Relaxed structures: GaAlBAs3

In GaAlBAs3, every As atom was replaced by P or Sb. Each began in the structure of GaAlBAs3, and the atoms and the lattice relaxed within its symmetry.

GaAlBAs3 (Cm), relaxed in HSE06 (our DFT code):
{"group": "Cm", "cell": {"a": 12.626, "b": 3.766, "c": 5.451, "beta": 115.49}, "sites": [["Al", "2a", 0.0037, 0, 0.0039], ["As", "2a", 0.0168, 0.5, 0.294], ["As", "2a", 0.1665, 0, 0.8696], ["As", "2a", 0.3171, 0.5, 0.5939], ["B", "2a", 0.167, 0.5, 0.661], ["Ga", "2a", 0.3289, 0, 0.3276]]}

GaAlBAs3 (Cm), relaxed in PBEsol (our DFT code):
{"group": "Cm", "cell": {"a": 12.596, "b": 3.755, "c": 5.441, "beta": 115.49}, "sites": [["Al", "2a", 0.0038, 0, 0.0038], ["As", "2a", 0.0167, 0.5, 0.2953], ["As", "2a", 0.1668, 0, 0.8692], ["As", "2a", 0.3168, 0.5, 0.5932], ["B", "2a", 0.1671, 0.5, 0.6615], ["Ga", "2a", 0.3287, 0, 0.3271]]}

GaAlBAs3 (Cm), relaxed in LDA (GPAW):
{"group": "Cm", "cell": {"a": 12.522, "b": 3.733, "c": 5.41, "beta": 115.49}, "sites": [["Al", "2a", 0.4962, 0.5, 0.9962], ["As", "2a", 0.1831, 0, 0.4056], ["As", "2a", 0.3336, 0.5, 0.1316], ["As", "2a", 0.4829, 0, 0.7051], ["B", "2a", 0.333, 0, 0.3383], ["Ga", "2a", 0.1712, 0.5, 0.6732]]}

GaAlBAs3 (Cm), relaxed in MS0 (VASP):
{"group": "Cm", "cell": {"a": 12.645, "b": 3.777, "c": 5.45, "beta": 115.45}, "sites": [["Al", "2a", 0.4966, 0.5, 0.9962], ["As", "2a", 0.1831, 0, 0.4073], ["As", "2a", 0.3332, 0.5, 0.1293], ["As", "2a", 0.4835, 0, 0.7065], ["B", "2a", 0.3331, 0, 0.3397], ["Ga", "2a", 0.1706, 0.5, 0.671]]}

GaAlBAs3 (Cm), relaxed in SCAN (GPAW):
{"group": "Cm", "cell": {"a": 12.614, "b": 3.768, "c": 5.445, "beta": 115.46}, "sites": [["Al", "2a", 0.0037, 0, 0.0044], ["As", "2a", 0.0168, 0.5, 0.2934], ["As", "2a", 0.1662, 0, 0.8698], ["As", "2a", 0.3174, 0.5, 0.5943], ["B", "2a", 0.1671, 0.5, 0.6606], ["Ga", "2a", 0.3289, 0, 0.3275]]}

GaAlBAs3 (Cm), relaxed in HSE03 (VASP):
{"group": "Cm", "cell": {"a": 12.629, "b": 3.767, "c": 5.453, "beta": 115.49}, "sites": [["Al", "2a", 0.4962, 0.5, 0.9961], ["As", "2a", 0.1828, 0, 0.4059], ["As", "2a", 0.3336, 0.5, 0.1303], ["As", "2a", 0.4833, 0, 0.7064], ["B", "2a", 0.333, 0, 0.3391], ["Ga", "2a", 0.1711, 0.5, 0.6723]]}

GaAlBP3 (Cm), relaxed in HSE06 (our DFT code):
{"group": "Cm", "cell": {"a": 12.105, "b": 3.601, "c": 5.235, "beta": 115.53}, "sites": [["Al", "2a", 0.4961, 0.5, 0.9967], ["B", "2a", 0.333, 0, 0.339], ["Ga", "2a", 0.1712, 0.5, 0.673], ["P", "2a", 0.1843, 0, 0.4057], ["P", "2a", 0.3334, 0.5, 0.133], ["P", "2a", 0.4821, 0, 0.7026]]}

GaAlBP3 (Cm), relaxed in PBEsol (our DFT code):
{"group": "Cm", "cell": {"a": 12.076, "b": 3.588, "c": 5.225, "beta": 115.53}, "sites": [["Al", "2a", 0.0039, 0, 0.0029], ["B", "2a", 0.1672, 0.5, 0.6618], ["Ga", "2a", 0.3286, 0, 0.3264], ["P", "2a", 0.0179, 0.5, 0.299], ["P", "2a", 0.1671, 0, 0.8666], ["P", "2a", 0.3153, 0.5, 0.5933]]}

GaAlBP3 (Cm), relaxed in r2SCAN (our DFT code):
{"group": "Cm", "cell": {"a": 12.111, "b": 3.609, "c": 5.234, "beta": 115.5}, "sites": [["Al", "2a", 0.0037, 0, 0.0035], ["B", "2a", 0.1671, 0.5, 0.6605], ["Ga", "2a", 0.3288, 0, 0.3274], ["P", "2a", 0.0174, 0.5, 0.2967], ["P", "2a", 0.1669, 0, 0.8687], ["P", "2a", 0.316, 0.5, 0.5932]]}

GaAlBP3 (Cm), relaxed in LDA (GPAW):
{"group": "Cm", "cell": {"a": 12.027, "b": 3.572, "c": 5.206, "beta": 115.53}, "sites": [["Al", "2a", 0.004, 0, 0.003], ["B", "2a", 0.167, 0.5, 0.6617], ["Ga", "2a", 0.3286, 0, 0.326], ["P", "2a", 0.0188, 0.5, 0.2985], ["P", "2a", 0.1662, 0, 0.8647], ["P", "2a", 0.3154, 0.5, 0.596]]}

GaAlBP3 (Cm), relaxed in MS0 (VASP):
{"group": "Cm", "cell": {"a": 12.091, "b": 3.604, "c": 5.229, "beta": 115.44}, "sites": [["Al", "2a", 0.0039, 0, 0.0046], ["B", "2a", 0.1674, 0.5, 0.6605], ["Ga", "2a", 0.328, 0, 0.326], ["P", "2a", 0.0178, 0.5, 0.2976], ["P", "2a", 0.1668, 0, 0.8682], ["P", "2a", 0.3161, 0.5, 0.5932]]}

GaAlBP3 (Cm), relaxed in SCAN (GPAW):
{"group": "Cm", "cell": {"a": 12.115, "b": 3.609, "c": 5.24, "beta": 115.51}, "sites": [["Al", "2a", 0.496, 0.5, 0.9963], ["B", "2a", 0.3331, 0, 0.3397], ["Ga", "2a", 0.1712, 0.5, 0.673], ["P", "2a", 0.1839, 0, 0.404], ["P", "2a", 0.334, 0.5, 0.1333], ["P", "2a", 0.4818, 0, 0.7038]]}

GaAlBP3 (Cm), relaxed in HSE03 (VASP):
{"group": "Cm", "cell": {"a": 12.102, "b": 3.6, "c": 5.234, "beta": 115.53}, "sites": [["Al", "2a", 0.0039, 0, 0.0033], ["B", "2a", 0.167, 0.5, 0.6609], ["Ga", "2a", 0.3288, 0, 0.3271], ["P", "2a", 0.018, 0.5, 0.2974], ["P", "2a", 0.1666, 0, 0.8669], ["P", "2a", 0.3157, 0.5, 0.5944]]}

GaAlBSb3 (Cm), relaxed in HSE06 (our DFT code):
{"group": "Cm", "cell": {"a": 13.721, "b": 4.093, "c": 5.909, "beta": 115.43}, "sites": [["Al", "2a", 0.0032, 0, 0.0027], ["B", "2a", 0.1672, 0.5, 0.6634], ["Ga", "2a", 0.3293, 0, 0.3276], ["Sb", "2a", 0.0157, 0.5, 0.2925], ["Sb", "2a", 0.1672, 0, 0.8731], ["Sb", "2a", 0.3174, 0.5, 0.5906]]}

GaAlBSb3 (Cm), relaxed in PBEsol (our DFT code):
{"group": "Cm", "cell": {"a": 13.684, "b": 4.08, "c": 5.895, "beta": 115.43}, "sites": [["Al", "2a", 0.0032, 0, 0.0025], ["B", "2a", 0.1673, 0.5, 0.6641], ["Ga", "2a", 0.3292, 0, 0.3271], ["Sb", "2a", 0.0156, 0.5, 0.2936], ["Sb", "2a", 0.1676, 0, 0.8729], ["Sb", "2a", 0.3172, 0.5, 0.5898]]}

GaAlBSb3 (Cm), relaxed in r2SCAN (our DFT code):
{"group": "Cm", "cell": {"a": 13.744, "b": 4.107, "c": 5.915, "beta": 115.4}, "sites": [["Al", "2a", 0.0031, 0, 0.003], ["B", "2a", 0.1673, 0.5, 0.663], ["Ga", "2a", 0.3294, 0, 0.3279], ["Sb", "2a", 0.0151, 0.5, 0.2916], ["Sb", "2a", 0.1675, 0, 0.8747], ["Sb", "2a", 0.3178, 0.5, 0.5897]]}

GaAlBSb3 (Cm), relaxed in LDA (GPAW):
{"group": "Cm", "cell": {"a": 13.553, "b": 4.041, "c": 5.839, "beta": 115.43}, "sites": [["Al", "2a", 0.4968, 0.5, 0.9976], ["B", "2a", 0.3327, 0, 0.3359], ["Ga", "2a", 0.1708, 0.5, 0.6729], ["Sb", "2a", 0.1829, 0, 0.4102], ["Sb", "2a", 0.3324, 0.5, 0.1271], ["Sb", "2a", 0.4844, 0, 0.7062]]}

GaAlBSb3 (Cm), relaxed in MS0 (VASP):
{"group": "Cm", "cell": {"a": 13.755, "b": 4.112, "c": 5.909, "beta": 115.31}, "sites": [["Al", "2a", 0.0034, 0, 0.0036], ["B", "2a", 0.1675, 0.5, 0.6634], ["Ga", "2a", 0.3285, 0, 0.3268], ["Sb", "2a", 0.015, 0.5, 0.2933], ["Sb", "2a", 0.1679, 0, 0.8739], ["Sb", "2a", 0.3177, 0.5, 0.5889]]}

GaAlBSb3 (Cm), relaxed in SCAN (GPAW):
{"group": "Cm", "cell": {"a": 13.685, "b": 4.089, "c": 5.889, "beta": 115.4}, "sites": [["Al", "2a", 0.003, 0, 0.003], ["B", "2a", 0.1673, 0.5, 0.6632], ["Ga", "2a", 0.3294, 0, 0.3278], ["Sb", "2a", 0.0151, 0.5, 0.292], ["Sb", "2a", 0.1675, 0, 0.8746], ["Sb", "2a", 0.3177, 0.5, 0.5895]]}

GaAlBSb3 (Cm), relaxed in HSE03 (VASP):
{"group": "Cm", "cell": {"a": 13.744, "b": 4.099, "c": 5.92, "beta": 115.43}, "sites": [["Al", "2a", 0.4968, 0.5, 0.9973], ["B", "2a", 0.3329, 0, 0.3366], ["Ga", "2a", 0.1707, 0.5, 0.6723], ["Sb", "2a", 0.1825, 0, 0.4093], ["Sb", "2a", 0.3328, 0.5, 0.1268], ["Sb", "2a", 0.4844, 0, 0.7077]]}

GaAlBP3 (Cm), held on the lattice of GaAlBAs3, relaxed in HSE06 (our DFT code):
{"group": "Cm", "cell": {"a": 12.626, "b": 3.766, "c": 5.451, "beta": 115.49}, "sites": [["Al", "2a", 0.0043, 0, 0.0067], ["B", "2a", 0.167, 0.5, 0.6552], ["Ga", "2a", 0.3284, 0, 0.3299], ["P", "2a", 0.018, 0.5, 0.2959], ["P", "2a", 0.1664, 0, 0.8679], ["P", "2a", 0.3159, 0.5, 0.5944]]}

GaAlBP3 (Cm), held on the lattice of GaAlBAs3, relaxed in PBEsol (our DFT code):
{"group": "Cm", "cell": {"a": 12.596, "b": 3.755, "c": 5.441, "beta": 115.49}, "sites": [["Al", "2a", 0.4957, 0.5, 0.9935], ["B", "2a", 0.3329, 0, 0.3444], ["Ga", "2a", 0.1717, 0.5, 0.6706], ["P", "2a", 0.1846, 0, 0.4064], ["P", "2a", 0.3331, 0.5, 0.1328], ["P", "2a", 0.482, 0, 0.7023]]}

GaAlBP3 (Cm), held on the lattice of GaAlBAs3, relaxed in r2SCAN (our DFT code):
{"group": "Cm", "cell": {"a": 12.623, "b": 3.772, "c": 5.447, "beta": 115.46}, "sites": [["Al", "2a", 0.4958, 0.5, 0.9931], ["B", "2a", 0.3329, 0, 0.3454], ["Ga", "2a", 0.1715, 0.5, 0.6699], ["P", "2a", 0.1838, 0, 0.4064], ["P", "2a", 0.3334, 0.5, 0.1302], ["P", "2a", 0.4825, 0, 0.7048]]}

GaAlBP3 (Cm), held on the lattice of GaAlBAs3, relaxed in LDA (GPAW):
{"group": "Cm", "cell": {"a": 12.523, "b": 3.732, "c": 5.41, "beta": 115.49}, "sites": [["Al", "2a", 0.4957, 0.5, 0.9935], ["B", "2a", 0.333, 0, 0.3442], ["Ga", "2a", 0.1716, 0.5, 0.671], ["P", "2a", 0.1846, 0, 0.4048], ["P", "2a", 0.3337, 0.5, 0.134], ["P", "2a", 0.4814, 0, 0.7025]]}

GaAlBP3 (Cm), held on the lattice of GaAlBAs3, relaxed in MS0 (VASP):
{"group": "Cm", "cell": {"a": 12.645, "b": 3.776, "c": 5.451, "beta": 115.46}, "sites": [["Al", "2a", 0.4955, 0.5, 0.993], ["B", "2a", 0.333, 0, 0.3468], ["Ga", "2a", 0.1719, 0.5, 0.6679], ["P", "2a", 0.184, 0, 0.4053], ["P", "2a", 0.3336, 0.5, 0.1316], ["P", "2a", 0.482, 0, 0.7053]]}

GaAlBP3 (Cm), held on the lattice of GaAlBAs3, relaxed in SCAN (GPAW):
{"group": "Cm", "cell": {"a": 12.614, "b": 3.768, "c": 5.445, "beta": 115.46}, "sites": [["Al", "2a", 0.4957, 0.5, 0.993], ["B", "2a", 0.3331, 0, 0.3455], ["Ga", "2a", 0.1715, 0.5, 0.6702], ["P", "2a", 0.1838, 0, 0.4047], ["P", "2a", 0.3339, 0.5, 0.1317], ["P", "2a", 0.482, 0, 0.705]]}

GaAlBP3 (Cm), held on the lattice of GaAlBAs3, relaxed in HSE03 (VASP):
{"group": "Cm", "cell": {"a": 12.63, "b": 3.767, "c": 5.453, "beta": 115.5}, "sites": [["Al", "2a", 0.4956, 0.5, 0.9932], ["B", "2a", 0.3331, 0, 0.3451], ["Ga", "2a", 0.1716, 0.5, 0.67], ["P", "2a", 0.1841, 0, 0.4053], ["P", "2a", 0.3337, 0.5, 0.1323], ["P", "2a", 0.4819, 0, 0.7042]]}
